Relaxed structures: Ba2ZrSnO6

The crystal structure of Ba2ZrSnO6 at 8 GPa was changed from P4/mmm to Amm2 or Fm-3m. The composition was held, and the atoms and the lattice relaxed at 8 GPa within each structure's symmetry.

Ba2ZrSnO6 (P4/mmm), at 8 GPa, started as P4/mmm, relaxed in PBEsol:
{"group": "P4/mmm", "cell": {"a": 5.767, "c": 4.106}, "sites": [["Ba", "2e", 0, 0.5, 0.5], ["O", "1b", 0, 0, 0.5], ["O", "1d", 0.5, 0.5, 0.5], ["O", "4j", 0.2513, 0.2513, 0], ["Sn", "1c", 0.5, 0.5, 0], ["Zr", "1a", 0, 0, 0]]}

Ba2ZrSnO6 (Fm-3m), at 8 GPa, relaxed in PBEsol:
{"group": "Fm-3m", "cell": {"a": 8.172}, "sites": [["Ba", "8c", 0.25, 0.25, 0.25], ["O", "24e", 0, 0, 0.249], ["Sn", "4a", 0, 0, 0], ["Zr", "4b", 0, 0, 0.5]]}
